Relaxed structures from a DFT study of Re on Ga's site in ZnInGaO4 (R3m)

They can include metastable forms and reference structures, such as a clean host or a free molecule. Learned potentials proposed many of the starting structures, and made any amorphous part.

A periodic cell (Ga8In9O36ReZn9, charge +4), relaxed in r2SCAN:
63
Lattice="-4.966 -8.6013 0 4.966 -8.6013 0 -1.6553 -4.7785 8.5883" pbc="T T T"
Zn -1.656 -14.327 0.003
Zn -4.952 -8.613 0.018
Zn 1.644 -8.609 0.003
Zn -0.018 -5.727 0.012
O 1.652 -6.691 0.533
O 0.042 -15.262 0.605
O -1.616 -12.398 0.601
O 1.656 -12.424 0.639
O -3.301 -9.565 0.557
O -0.006 -9.608 0.603
O 3.303 -9.613 0.605
O -1.696 -6.678 0.631
O -0.034 -3.798 0.63
O 0.001 -17.205 2.502
Ga -0.094 -15.34 2.527
O -1.68 -14.344 2.497
O 1.66 -14.217 2.522
Ga -1.741 -12.473 2.537
Re 1.655 -12.425 2.523
O -3.305 -11.469 2.525
O 0.1 -11.53 2.512
O 3.21 -11.535 2.524
Ga -3.305 -9.562 2.511
Ga -0.003 -9.461 2.537
Ga 3.304 -9.455 2.527
O -1.654 -8.607 2.527
O 1.649 -8.577 2.496
Ga 1.653 -6.69 2.513
O 0.024 -5.749 2.499
Ga -1.557 -6.747 2.557
Ga 0.097 -3.881 2.557
O -1.664 -18.236 4.422
O 0.06 -15.247 4.422
O -1.58 -12.392 4.444
O 1.649 -12.422 4.394
O -3.305 -9.563 4.447
O 0.009 -9.643 4.443
O -3.315 -15.291 4.465
O -5.025 -12.408 4.455
O -1.701 -6.648 4.455
In 0.005 -17.207 5.459
In -1.653 -14.326 5.502
In -3.301 -11.464 5.508
In -1.655 -8.614 5.506
In 1.647 -8.612 5.502
In 0.003 -5.738 5.562
In 1.655 -14.378 5.653
In -0.049 -11.443 5.713
In 3.346 -11.449 5.652
O -1.63 -16.263 6.53
O -3.3 -13.355 6.587
O 0.011 -13.39 6.611
O -4.942 -10.476 6.589
O -1.704 -10.485 6.64
O 1.668 -10.52 6.612
O -3.329 -7.687 6.587
O -0.016 -7.671 6.586
O -1.683 -4.763 6.626
Zn -1.786 -16.173 8.42
Zn -4.947 -10.641 8.474
Zn -3.195 -7.604 8.474
Zn -3.318 -13.379 8.552
Zn -0.007 -7.645 8.552

A periodic cell (Ga8In9O36ReZn9, charge +2, atomic moments summing to 1.9 μB), relaxed in r2SCAN:
63
Lattice="-4.966 -8.6013 0 4.966 -8.6013 0 -1.6553 -4.7785 8.5883" pbc="T T T"
Zn -1.652 -14.326 0.008
Zn -4.955 -8.611 0.009
Zn 1.645 -8.614 0.007
Zn -0.014 -5.73 0.005
O 1.651 -12.424 0.5
O 1.654 -6.692 0.546
O 0.027 -15.281 0.586
O -1.638 -12.402 0.585
O -3.302 -9.566 0.558
O -0.013 -9.589 0.585
O 3.311 -9.59 0.587
O -1.682 -6.691 0.596
O -0.017 -3.805 0.596
O 0.008 -17.209 2.506
Ga -0.057 -15.327 2.523
O -1.667 -14.342 2.498
O 1.66 -14.292 2.522
Ga -1.713 -12.456 2.529
Re 1.655 -12.426 2.53
O -3.307 -11.466 2.52
O 0.04 -11.494 2.51
O 3.274 -11.497 2.525
Ga -3.305 -9.562 2.514
Ga -0.003 -9.494 2.527
Ga 3.312 -9.492 2.523
O -1.656 -8.608 2.52
O 1.654 -8.59 2.499
Ga -1.591 -6.731 2.536
Ga 1.655 -6.691 2.516
O 0.015 -5.744 2.495
Ga 0.067 -3.861 2.536
O -1.661 -18.197 4.44
O 0.028 -15.27 4.44
O -3.316 -15.29 4.463
O -4.996 -12.419 4.458
O -1.617 -12.407 4.455
O 1.649 -12.422 4.537
O -3.306 -9.562 4.455
O 0.003 -9.603 4.453
O -1.676 -6.668 4.458
In 0.004 -17.207 5.492
In -1.657 -14.33 5.52
In -3.307 -11.464 5.52
In -1.658 -8.61 5.518
In 1.649 -8.605 5.519
In 1.653 -14.355 5.614
In 3.327 -11.458 5.615
In 0.002 -5.735 5.554
In -0.025 -11.455 5.653
O -1.646 -16.253 6.551
O -3.305 -13.364 6.591
O -0.012 -13.395 6.628
O -4.953 -10.496 6.584
O -1.684 -10.497 6.63
O 1.662 -10.497 6.629
O -3.319 -7.666 6.583
O -0.012 -7.66 6.589
O -1.658 -4.778 6.63
Zn -1.7 -16.225 8.48
Zn -4.956 -10.557 8.508
Zn -3.271 -7.636 8.507
Zn -3.315 -13.383 8.555
Zn -0.003 -7.647 8.554

A periodic cell (Ga8In9O36ReZn9, atomic moments summing to 3.7 μB), relaxed in r2SCAN:
63
Lattice="-4.966 -8.6013 0 4.966 -8.6013 0 -1.6553 -4.7785 8.5883" pbc="T T T"
Zn 3.273 -11.491 0.034
Zn 1.638 -2.872 0.015
Zn -0.008 -0.018 0.009
O 1.559 -12.482 0.482
O 3.295 -9.567 0.548
O 0.012 -9.516 0.542
O -1.617 -6.702 0.542
O 0.001 -15.304 0.564
O -1.658 -12.422 0.563
O -3.305 -9.556 0.564
O 1.67 -6.676 0.551
O -0.016 -3.832 0.552
O -0.01 -17.219 2.513
Ga -0.008 -15.313 2.534
O 1.736 -14.542 2.519
O -1.661 -14.345 2.521
Re 1.417 -12.564 2.511
Ga -1.671 -12.429 2.528
O -3.325 -11.477 2.516
O 3.325 -11.463 2.485
O -0.132 -11.296 2.52
Ga -3.317 -9.564 2.531
Ga 3.307 -9.577 2.527
Ga 0.006 -9.463 2.537
O -1.659 -8.606 2.518
O 1.673 -8.579 2.513
Ga -1.575 -6.736 2.541
Ga 1.671 -6.68 2.529
O 0.024 -5.736 2.512
Ga -0.019 -3.821 2.526
O -1.67 -18.173 4.483
O -3.316 -15.291 4.486
O 0.004 -15.3 4.486
O 1.589 -12.469 4.525
O -4.988 -12.438 4.478
O -1.654 -12.424 4.478
O -3.308 -9.554 4.48
O 0.009 -9.527 4.508
O -1.631 -6.698 4.514
In -0.011 -17.217 5.547
In -1.658 -14.333 5.538
In -3.323 -11.473 5.529
In 3.296 -11.48 5.544
In 1.65 -14.371 5.609
In -0.025 -11.453 5.593
In -1.656 -8.597 5.58
In 1.651 -8.598 5.565
In -0.002 -5.737 5.574
O -1.662 -16.24 6.597
O -3.316 -13.374 6.601
O -0.018 -13.384 6.616
O -4.975 -10.53 6.594
O -1.678 -10.511 6.612
O 1.657 -10.521 6.617
O -3.334 -7.672 6.643
O 0.003 -7.642 6.643
O -1.669 -4.773 6.626
Zn -1.715 -16.186 8.546
Zn -4.946 -10.599 8.545
Zn -3.292 -19.106 8.586
Zn -3.311 -13.382 8.565
Zn 0.01 -13.358 8.576
Zn -1.64 -10.512 8.579

A periodic cell (Ga8In9O36ReZn9, charge +1, atomic moments summing to 2.8 μB), relaxed in r2SCAN:
63
Lattice="-4.966 -8.6013 0 4.966 -8.6013 0 -1.6553 -4.7785 8.5883" pbc="T T T"
Zn 1.64 -8.625 0
O -0.014 -15.272 0.543
O 1.742 -12.38 0.482
O 1.612 -6.712 0.546
O -1.655 -12.438 0.552
O -3.311 -9.572 0.557
O -0.009 -9.61 0.578
O 3.322 -9.54 0.568
O -1.697 -6.691 0.578
O 0.02 -3.822 0.574
O 0.029 -17.177 2.503
Ga -0.062 -15.294 2.52
O -1.707 -14.37 2.492
O 1.563 -14.321 2.499
Ga -1.685 -12.482 2.526
Re 1.81 -12.343 2.519
O -0.015 -11.578 2.499
O -3.271 -11.468 2.521
O 3.475 -11.368 2.528
Ga -3.3 -9.561 2.517
Ga -0.006 -9.581 2.523
Ga 3.338 -9.458 2.528
O -1.647 -8.61 2.509
O 1.642 -8.614 2.505
Ga -1.667 -6.702 2.522
Ga 1.615 -6.713 2.519
O -0.016 -5.743 2.503
Ga 0.102 -3.854 2.535
O -1.685 -6.675 4.448
O -1.65 -18.151 4.468
O -3.329 -15.303 4.472
O -0.009 -15.273 4.471
O -4.955 -12.431 4.479
O -1.636 -12.442 4.48
O 1.722 -12.391 4.535
O -3.313 -9.566 4.462
O -0.003 -9.614 4.451
In 0.009 -17.191 5.521
In -3.297 -11.474 5.538
In -1.657 -8.612 5.504
In 1.649 -8.612 5.53
In -0.003 -5.738 5.548
In -1.668 -14.343 5.551
In 1.653 -14.342 5.57
In -0.014 -11.473 5.603
In 3.35 -11.446 5.617
O -1.656 -16.258 6.594
O -3.311 -13.38 6.62
O 0.002 -13.389 6.62
O -4.941 -10.488 6.603
O -1.671 -10.502 6.615
O 1.651 -10.507 6.616
O -0.017 -7.661 6.581
O -3.296 -7.647 6.576
O -1.651 -4.783 6.618
Zn -0.015 -19.123 8.547
Zn -1.674 -16.273 8.538
Zn -3.205 -7.588 8.505
Zn -6.601 -13.365 8.585
Zn -3.311 -13.392 8.586
Zn -1.689 -10.511 8.579
Zn 1.612 -10.529 8.584
Zn 0.016 -7.65 8.55

A periodic cell (Ga8In9O36ReZn9, charge +3, atomic moments summing to 1 μB), relaxed in r2SCAN:
63
Lattice="-4.966 -8.6013 0 4.966 -8.6013 0 -1.6553 -4.7785 8.5883" pbc="T T T"
Zn -1.65 -14.328 0.008
Zn -4.954 -8.612 0.012
Zn 1.649 -8.615 0.008
Zn -0.014 -5.731 0.013
O 1.657 -6.694 0.54
O 0.037 -15.273 0.593
O -1.616 -12.395 0.603
O 1.661 -12.429 0.577
O -3.299 -9.567 0.554
O -0.008 -9.611 0.603
O 3.31 -9.604 0.594
O -1.688 -6.685 0.608
O -0.022 -3.803 0.608
O 0.006 -17.208 2.503
Ga -0.06 -15.33 2.521
O -1.67 -14.347 2.499
O 1.672 -14.237 2.521
Ga -1.759 -12.474 2.536
Re 1.598 -12.394 2.53
O -3.322 -11.467 2.519
O 0.052 -11.501 2.531
O 3.233 -11.536 2.523
Ga -3.307 -9.561 2.511
Ga 3.312 -9.489 2.521
Ga -0.01 -9.445 2.536
O -1.663 -8.594 2.519
O 1.656 -8.585 2.499
Ga -1.583 -6.722 2.545
Ga 1.656 -6.691 2.514
O 0.021 -5.747 2.492
Ga 0.063 -3.872 2.546
O -1.661 -18.218 4.427
O 0.046 -15.259 4.428
O -1.593 -12.395 4.447
O -3.299 -9.566 4.449
O 0.006 -9.629 4.446
O -3.315 -15.291 4.464
O -5.004 -12.418 4.46
O 1.668 -12.432 4.471
O -1.682 -6.662 4.459
In 0.011 -17.211 5.466
In -1.652 -14.331 5.505
In -3.305 -11.46 5.519
In -1.66 -8.612 5.517
In 1.653 -8.609 5.505
In 1.656 -14.375 5.629
In 3.345 -11.451 5.628
In 0.003 -5.738 5.561
In -0.038 -11.448 5.698
O -1.631 -16.261 6.533
O -3.295 -13.362 6.587
O 0.001 -13.394 6.621
O -4.946 -10.482 6.586
O -1.693 -10.492 6.64
O 1.666 -10.508 6.621
O -3.327 -7.68 6.586
O -0.008 -7.671 6.587
O -1.672 -4.769 6.626
Zn -1.741 -16.201 8.433
Zn -4.949 -10.586 8.494
Zn -3.24 -7.629 8.495
Zn -3.316 -13.379 8.552
Zn -0.007 -7.648 8.553

A periodic cell (Ga24In25O100ReZn25, charge +4), relaxed in r2SCAN:
175
Lattice="-8.2766 -4.7785 8.5883 0 9.557 8.5883 -8.2766 4.7785 -8.5883" pbc="T T T"
Ga -9.923 3.825 -6.074
Ga -6.627 3.825 -6.074
O -8.275 4.777 -6.057
Ga -8.275 6.68 -6.074
O -9.938 3.819 -4.115
O -6.617 3.819 -4.115
O -8.277 6.695 -4.115
In -9.945 1.91 -3.07
In -6.61 1.91 -3.07
In -11.595 4.767 -3.071
In -8.277 4.778 -3.108
In -4.96 4.767 -3.071
In -9.927 7.656 -3.071
In -6.628 7.656 -3.07
In -13.251 1.907 -3.032
In -3.304 1.907 -3.033
In -8.278 10.521 -3.032
O -11.575 2.873 -1.963
O -8.278 2.875 -2.006
O -4.979 2.873 -1.962
O -9.926 5.729 -2.007
O -6.629 5.73 -2.006
O -8.277 8.586 -1.963
Zn -8.274 2.708 -0.125
Zn -10.073 5.814 -0.127
Zn -6.484 5.81 -0.126
Zn -11.607 2.855 -0.015
Zn -4.94 2.851 -0.014
Zn -8.277 8.622 -0.015
O -13.244 1.909 0.555
O -9.899 1.937 0.623
O -6.651 1.935 0.623
O -3.303 1.906 0.554
O -11.55 4.793 0.623
O -8.272 4.777 0.634
O -5.001 4.792 0.623
O -9.926 7.604 0.624
O -6.628 7.602 0.624
O -8.277 10.512 0.555
Ga -11.608 -0.977 2.522
Ga -8.276 -0.973 2.525
Ga -4.943 -0.978 2.522
O -13.249 -0.013 2.517
O -9.947 -0.036 2.509
O -6.604 -0.036 2.509
O -3.301 -0.014 2.518
Ga -10.064 1.819 2.546
Ga -6.486 1.818 2.546
Ga -13.301 1.876 2.519
Ga -3.248 1.874 2.518
O -11.64 2.835 2.515
O -4.909 2.833 2.511
O -14.91 2.865 2.517
O -1.639 2.865 2.518
O -8.273 2.984 2.519
Ga -11.731 4.709 2.547
Ga -4.819 4.707 2.546
Ga -14.925 4.769 2.523
Re -8.276 4.777 2.519
Ga -1.626 4.769 2.522
O -13.279 5.737 2.509
O -9.831 5.673 2.517
O -6.72 5.671 2.52
O -3.271 5.737 2.51
Ga -13.257 7.653 2.526
Ga -3.296 7.653 2.526
Ga -9.945 7.803 2.547
Ga -6.608 7.804 2.546
O -11.609 8.63 2.509
O -4.943 8.63 2.509
O -8.277 8.661 2.516
Ga -11.593 10.539 2.523
Ga -4.959 10.54 2.522
Ga -8.276 10.578 2.52
O -9.937 11.478 2.517
O -6.615 11.479 2.517
O -9.881 1.949 4.442
O -6.673 1.949 4.443
O -11.53 4.805 4.444
O -8.278 4.779 4.401
O -5.025 4.803 4.443
O -9.927 7.58 4.444
O -6.629 7.581 4.443
O -11.588 -0.962 4.473
O -8.277 -0.951 4.464
O -4.967 -0.962 4.473
O -13.241 1.912 4.477
O -3.314 1.912 4.476
O -14.903 4.781 4.474
O -1.651 4.781 4.473
O -13.24 7.643 4.465
O -3.315 7.643 4.465
O -11.593 10.514 4.474
O -8.278 10.509 4.478
O -4.962 10.514 4.473
In -8.277 -2.88 5.537
In -9.934 -0.03 5.545
In -6.62 -0.03 5.546
In -11.595 2.863 5.542
In -4.959 2.862 5.543
In -13.27 5.747 5.547
In -3.285 5.746 5.546
In -14.91 8.607 5.538
In -11.613 8.616 5.547
In -8.278 8.608 5.543
In -4.943 8.617 5.545
In -1.645 8.606 5.537
In -8.277 2.803 5.682
In -9.989 5.765 5.685
In -6.567 5.765 5.681
O -9.929 -1.92 6.6
O -6.626 -1.92 6.602
O -8.277 0.912 6.622
O -11.577 0.961 6.597
O -4.977 0.961 6.598
O -13.233 3.829 6.598
O -9.921 3.829 6.599
O -6.634 3.829 6.599
O -3.321 3.828 6.599
O -14.905 6.696 6.602
O -11.627 6.712 6.623
O -8.278 6.675 6.6
O -4.929 6.711 6.622
O -1.651 6.696 6.602
O -9.933 9.543 6.598
O -6.622 9.544 6.597
O -13.253 9.558 6.602
O -3.303 9.557 6.6
Zn -9.917 -1.928 8.562
Zn -6.631 -1.927 8.563
Zn -8.276 0.925 8.604
Zn -11.554 0.956 8.566
Zn -4.998 0.957 8.568
Zn -13.225 3.846 8.567
Zn -9.936 3.82 8.615
Zn -6.617 3.82 8.615
Zn -3.329 3.847 8.569
Zn -14.906 6.704 8.564
Zn -11.614 6.705 8.605
Zn -8.277 6.694 8.615
Zn -4.939 6.704 8.604
Zn -1.648 6.703 8.564
Zn -9.945 9.528 8.568
Zn -6.605 9.526 8.567
Zn -13.261 9.555 8.563
Zn -3.289 9.551 8.562
O -8.274 -2.877 9.143
O -9.942 -0.021 9.141
O -6.611 -0.02 9.142
O -11.605 2.854 9.14
O -8.277 2.853 9.117
O -4.949 2.855 9.14
O -13.265 5.732 9.141
O -9.944 5.74 9.117
O -6.61 5.74 9.117
O -3.289 5.732 9.142
O -14.905 8.603 9.142
O -11.598 8.62 9.141
O -8.276 8.622 9.14
O -4.953 8.619 9.141
O -1.646 8.602 9.143
O -8.275 0.957 11.071
Ga -8.276 2.867 11.108
O -9.928 3.824 11.059
O -6.624 3.824 11.06
Ga -9.931 5.733 11.108
Ga -6.621 5.733 11.108
O -11.585 6.688 11.069
O -8.276 6.686 11.059
O -4.966 6.687 11.071
O -8.278 2.863 13.047
O -9.936 5.735 13.047
O -6.619 5.735 13.047
O -8.278 4.778 15.186
Zn -8.276 4.777 17.146

A periodic cell (Ga24In25O100ReZn25, charge +2, atomic moments summing to 1.9 μB), relaxed in r2SCAN:
175
Lattice="-8.2766 -4.7785 8.5883 0 9.557 8.5883 -8.2766 4.7785 -8.5883" pbc="T T T"
Ga -9.928 3.824 -6.074
Ga -6.624 3.824 -6.074
O -8.276 4.778 -6.076
Ga -8.276 6.686 -6.074
O -9.938 3.82 -4.123
O -6.618 3.82 -4.122
O -8.277 6.696 -4.123
In -9.938 1.909 -3.062
In -6.617 1.91 -3.061
In -11.592 4.775 -3.062
In -8.278 4.779 -3.085
In -4.963 4.776 -3.062
In -9.931 7.651 -3.062
In -6.623 7.651 -3.062
In -13.247 1.909 -3.036
In -3.308 1.909 -3.035
In -8.277 10.517 -3.036
O -11.58 2.872 -1.974
O -8.278 2.868 -2.01
O -4.975 2.872 -1.973
O -9.933 5.735 -2.011
O -6.622 5.735 -2.01
O -8.277 8.592 -1.974
Zn -8.276 2.815 -0.086
Zn -9.979 5.761 -0.087
Zn -6.576 5.759 -0.086
Zn -11.59 2.866 -0.015
Zn -4.963 2.865 -0.013
Zn -8.277 8.604 -0.015
O -13.239 1.914 0.55
O -8.276 4.779 0.502
O -9.911 1.922 0.59
O -6.643 1.92 0.59
O -3.313 1.913 0.55
O -11.568 4.792 0.589
O -4.985 4.793 0.59
O -9.935 7.622 0.589
O -6.62 7.622 0.59
O -8.277 10.508 0.55
Ga -11.599 -0.967 2.522
Ga -8.276 -0.968 2.525
Ga -4.953 -0.968 2.522
O -13.245 -0.004 2.507
O -9.938 -0.023 2.509
O -6.613 -0.024 2.509
O -3.307 -0.005 2.507
Ga -13.268 1.896 2.516
Ga -10.005 1.853 2.531
Ga -6.546 1.852 2.532
Ga -3.283 1.896 2.517
O -14.902 2.866 2.506
O -11.608 2.855 2.504
O -8.275 2.917 2.514
O -4.943 2.854 2.501
O -1.649 2.866 2.507
Ga -11.673 4.744 2.533
Ga -4.877 4.743 2.532
Ga -14.913 4.773 2.522
Re -8.277 4.779 2.519
Ga -1.638 4.773 2.522
O -13.264 5.739 2.509
O -9.89 5.709 2.513
O -6.663 5.707 2.515
O -3.286 5.739 2.509
Ga -13.253 7.651 2.525
Ga -9.945 7.737 2.532
Ga -6.607 7.738 2.531
Ga -3.299 7.651 2.525
O -11.602 8.618 2.509
O -8.277 8.626 2.504
O -4.95 8.618 2.509
Ga -11.59 10.528 2.522
Ga -8.276 10.542 2.517
Ga -4.962 10.528 2.522
O -9.933 11.472 2.506
O -6.619 11.472 2.506
O -11.589 -0.959 4.472
O -8.277 -0.952 4.469
O -4.967 -0.959 4.473
O -13.238 1.915 4.467
O -9.906 1.927 4.453
O -6.648 1.927 4.454
O -3.318 1.915 4.468
O -14.902 4.78 4.472
O -11.562 4.795 4.455
O -8.278 4.779 4.519
O -4.992 4.793 4.454
O -1.653 4.78 4.473
O -13.241 7.644 4.47
O -9.934 7.615 4.455
O -6.622 7.615 4.453
O -3.314 7.644 4.469
O -11.591 10.515 4.472
O -8.278 10.506 4.468
O -4.964 10.515 4.472
In -8.278 -2.87 5.543
In -9.932 -0.014 5.545
In -6.622 -0.013 5.545
In -11.592 2.865 5.543
In -4.963 2.865 5.545
In -13.256 5.741 5.546
In -3.3 5.741 5.545
In -14.901 8.603 5.543
In -11.6 8.609 5.545
In -8.278 8.606 5.542
In -4.955 8.608 5.545
In -1.654 8.603 5.544
In -8.276 2.844 5.625
In -9.953 5.746 5.629
In -6.601 5.745 5.625
O -9.932 -1.914 6.605
O -6.623 -1.914 6.605
O -8.277 0.938 6.615
O -11.582 0.957 6.6
O -4.971 0.957 6.6
O -13.24 3.827 6.6
O -9.942 3.817 6.617
O -6.613 3.818 6.618
O -3.315 3.827 6.6
O -14.901 6.692 6.605
O -11.605 6.7 6.616
O -8.277 6.701 6.617
O -4.951 6.699 6.615
O -1.654 6.692 6.605
O -13.246 9.558 6.605
O -9.934 9.552 6.6
O -6.62 9.551 6.6
O -3.309 9.558 6.605
Zn -9.929 -1.916 8.57
Zn -6.624 -1.916 8.57
Zn -8.276 0.942 8.591
Zn -11.577 0.958 8.568
Zn -4.976 0.958 8.569
Zn -13.236 3.83 8.569
Zn -9.936 3.819 8.602
Zn -6.617 3.82 8.601
Zn -3.317 3.83 8.569
Zn -14.901 6.694 8.57
Zn -11.6 6.697 8.592
Zn -8.276 6.695 8.602
Zn -4.955 6.696 8.591
Zn -1.653 6.694 8.57
Zn -9.935 9.548 8.569
Zn -6.618 9.547 8.568
Zn -13.248 9.557 8.57
Zn -3.305 9.556 8.57
O -8.277 -2.869 9.138
O -9.939 -0.006 9.141
O -6.614 -0.006 9.14
O -11.598 2.861 9.144
O -8.277 2.86 9.135
O -4.956 2.861 9.144
O -13.252 5.73 9.141
O -9.938 5.737 9.134
O -6.615 5.737 9.135
O -3.302 5.731 9.14
O -14.9 8.602 9.138
O -11.589 8.611 9.141
O -8.277 8.614 9.144
O -4.964 8.61 9.141
O -1.653 8.602 9.138
O -8.275 0.956 11.085
Ga -8.276 2.866 11.112
O -9.928 3.824 11.081
O -6.623 3.824 11.082
Ga -9.932 5.734 11.112
Ga -6.62 5.734 11.112
O -11.586 6.689 11.083
O -8.276 6.686 11.081
O -4.965 6.689 11.084
O -8.278 2.866 13.057
O -9.934 5.735 13.057
O -6.621 5.735 13.057
O -8.277 4.779 15.189
Zn -8.277 4.778 17.155

A periodic cell (Ga24In25O100ReZn25, atomic moments summing to 3.7 μB), relaxed in r2SCAN:
175
Lattice="-8.2766 -4.7785 8.5883 0 9.557 8.5883 -8.2766 4.7785 -8.5883" pbc="T T T"
Ga -9.925 3.826 -6.061
Ga -6.618 3.828 -6.061
O -8.272 4.78 -6.079
Ga -8.27 6.69 -6.061
O -9.924 3.828 -4.11
O -6.62 3.829 -4.109
O -8.271 6.689 -4.109
In -13.239 1.914 -3.029
In -9.93 1.917 -3.038
In -6.615 1.91 -3.048
In -3.309 1.907 -3.045
In -11.582 4.778 -3.038
In -8.272 4.782 -3.031
In -4.969 4.78 -3.026
In -6.622 7.643 -3.026
In -9.931 7.654 -3.049
In -8.279 10.517 -3.045
O -11.581 2.871 -1.97
O -8.267 2.86 -1.989
O -4.958 2.861 -1.988
O -9.934 5.747 -1.989
O -6.628 5.731 -1.959
O -8.278 8.612 -1.988
Zn -8.248 2.779 -0.041
Zn -11.583 2.87 -0.002
Zn -4.936 2.858 -0.022
Zn -6.632 5.728 0.021
Zn -3.315 5.732 -0.01
Zn -9.991 5.804 -0.041
Zn -8.268 8.633 -0.022
Zn -4.971 8.599 -0.01
O -6.571 1.881 0.534
O -8.355 4.733 0.478
O -4.965 4.763 0.544
O -9.933 7.706 0.535
O -6.635 7.653 0.543
O -13.244 1.912 0.553
O -9.931 1.909 0.561
O -3.287 1.902 0.555
O -11.588 4.782 0.562
O -8.273 10.539 0.555
Ga -11.59 -0.958 2.527
Ga -8.277 -0.957 2.527
Ga -4.947 -0.974 2.527
O -13.242 -0.001 2.507
O -9.936 -0.007 2.51
O -6.596 -0.045 2.508
O -3.304 -0.002 2.511
Ga -6.518 1.839 2.527
Ga -13.252 1.906 2.528
Ga -9.94 1.906 2.53
Ga -3.286 1.909 2.527
O -8.177 2.664 2.507
O -14.898 2.868 2.508
O -11.609 2.854 2.514
O -4.931 2.864 2.506
O -1.642 2.87 2.512
Re -8.508 4.645 2.505
Ga -14.9 4.777 2.527
Ga -11.595 4.775 2.531
Ga -4.972 4.782 2.523
Ga -1.656 4.78 2.524
O -13.25 5.734 2.51
O -6.594 5.75 2.481
O -3.31 5.73 2.507
O -10.056 5.923 2.508
Ga -13.243 7.645 2.527
Ga -6.621 7.638 2.523
Ga -3.317 7.642 2.525
Ga -9.942 7.772 2.527
O -11.613 8.645 2.507
O -8.26 8.633 2.506
O -4.969 8.603 2.506
Ga -11.594 10.538 2.527
Ga -8.266 10.534 2.526
Ga -4.965 10.51 2.524
O -9.93 11.474 2.511
O -6.612 11.478 2.512
O -11.591 -0.957 4.477
O -8.271 -0.953 4.476
O -4.951 -0.961 4.482
O -13.252 1.907 4.486
O -9.929 1.914 4.481
O -6.589 1.892 4.497
O -3.304 1.908 4.476
O -8.339 4.743 4.516
O -14.901 4.777 4.477
O -11.585 4.781 4.482
O -4.976 4.774 4.48
O -1.658 4.783 4.473
O -6.633 7.64 4.48
O -3.313 7.645 4.474
O -13.238 7.65 4.476
O -9.934 7.684 4.498
O -11.585 10.53 4.482
O -8.277 10.522 4.476
O -4.965 10.509 4.473
In -8.274 -2.867 5.546
In -9.934 -0.005 5.544
In -11.589 2.867 5.548
In -13.25 5.736 5.544
In -6.625 5.733 5.541
In -3.315 5.734 5.543
In -14.897 8.604 5.546
In -4.969 8.599 5.543
In -1.656 8.602 5.546
In -6.61 -0.01 5.558
In -8.277 2.837 5.592
In -4.96 2.864 5.558
In -9.96 5.749 5.592
In -11.591 8.617 5.558
In -8.278 8.608 5.558
O -9.929 -1.915 6.605
O -6.621 -1.916 6.611
O -8.276 0.936 6.621
O -4.954 0.95 6.624
O -11.583 0.954 6.609
O -13.243 3.829 6.609
O -9.944 3.816 6.626
O -6.629 3.827 6.61
O -3.313 3.828 6.605
O -14.901 6.695 6.605
O -11.606 6.701 6.62
O -8.278 6.68 6.609
O -4.969 6.689 6.604
O -1.657 6.693 6.604
O -13.246 9.56 6.611
O -9.933 9.57 6.623
O -6.62 9.552 6.605
O -3.31 9.554 6.604
Zn -9.921 -1.911 8.573
Zn -6.619 -1.912 8.579
Zn -8.28 0.95 8.59
Zn -4.971 0.956 8.588
Zn -9.94 3.818 8.589
Zn -6.623 3.825 8.581
Zn -3.325 3.853 8.572
Zn -14.892 6.7 8.573
Zn -11.594 6.689 8.588
Zn -8.276 6.687 8.58
Zn -4.969 6.689 8.569
Zn -1.654 6.7 8.57
Zn -6.604 9.529 8.572
Zn -13.242 9.561 8.579
Zn -9.936 9.552 8.588
Zn -3.302 9.555 8.571
O -8.272 -2.868 9.144
O -9.936 -0.003 9.144
O -6.624 -0.003 9.146
O -11.595 2.863 9.146
O -8.277 2.866 9.142
O -4.965 2.872 9.144
O -13.248 5.733 9.143
O -9.934 5.735 9.142
O -6.621 5.735 9.145
O -3.309 5.759 9.142
O -14.897 8.608 9.143
O -11.593 8.6 9.145
O -8.273 8.6 9.144
O -4.945 8.591 9.142
O -1.649 8.606 9.145
O -8.277 0.956 11.093
Ga -8.278 2.867 11.112
O -9.935 3.82 11.091
O -6.623 3.821 11.093
Ga -9.933 5.732 11.112
Ga -6.625 5.732 11.114
O -11.587 6.688 11.094
O -8.278 6.688 11.094
O -4.972 6.686 11.097
O -8.277 2.87 13.061
O -9.93 5.733 13.061
O -6.618 5.736 13.064
O -8.276 4.779 15.194
Zn -8.274 4.781 17.162
